InSc2GaAl2N6 (Cm)

InSc2GaAl2N6 was built from InGa3Al2N6 (Cm; itself made from GaN by substitution) by replacing 66.7% of the Ga by Sc in an ordered pattern.

Method
Structure relaxed by PBE in a DFT program. Also run on that structure: the hybrid HSEsol. Relaxed separately: the machine-learned potential PET-OMat-S+D3(BJ).

Computing times, on virtual CPUs of a shared Intel Xeon (Granite Rapids) server
Method | k-points | One run
PBE | 8×8×3 | 2.9 min on 1 CPU
r2SCAN | 8×8×3 | 2.4 min on 1 CPU
HSEsol | 4×4×2 | 4.3 min on 2 CPUs
PET-OMat-S+D3(BJ) | n/a | under 1 s on 1 CPU
One run is the wall time to compute the 12-atom cell from scratch, at fixed geometry with those k-points, plus any analysis of its bands, orbitals and charges, which differs between methods.

In PBE, the valence edge lies off the points of symmetry and was only roughly located, which at times puts the hole mass 10% or more off.

Structure
The crystal is monoclinic (Cm). Its primitive cell in fractional coordinates:
a, b, c = 3.343, 6.262, 7.888 Å; α, β, γ = 102.6°, 90°, 105.48°
N 0.8611 0.7223 0.8339
N 0.2431 0.4862 0.096
N 0.5033 0.0066 0.1396
N 0.9082 0.8163 0.3967
N 0.1732 0.3464 0.4848
N 0.572 0.1439 0.7864
Al 0.4455 0.8909 0.8989
Al 0.3857 0.7715 0.2627
Ga 0.726 0.4521 0.9518
Sc 0.1016 0.2032 0.2193
Sc 0.0487 0.0973 0.6227
In 0.7816 0.5633 0.557

Stability
At 0 K, PET-OMat-S+D3(BJ) finds no imaginary vibration at the zone centre. Its PBE energy of mixing from InGa3Al2N6 and InSc3Al2N6 in the Cm structure is +21 meV/atom.

Properties
Band gap (eV): PBE gives 2.31, HSEsol gives 3.36
Formation energy (eV/atom): PBE gives −0.995, PET-OMat-S+D3(BJ) gives −1.165
Volume per atom (Å³): PBE gives 12.92, PET-OMat-S+D3(BJ) gives 12.64
Bulk modulus (GPa): PET-OMat-S+D3(BJ) gives 158
Harmonic-mean electron mass (m_e): PBE gives 0.322
Harmonic-mean hole mass (m_e): PBE gives 2.03

In PBE the gap is indirect; the valence edge is mainly N p.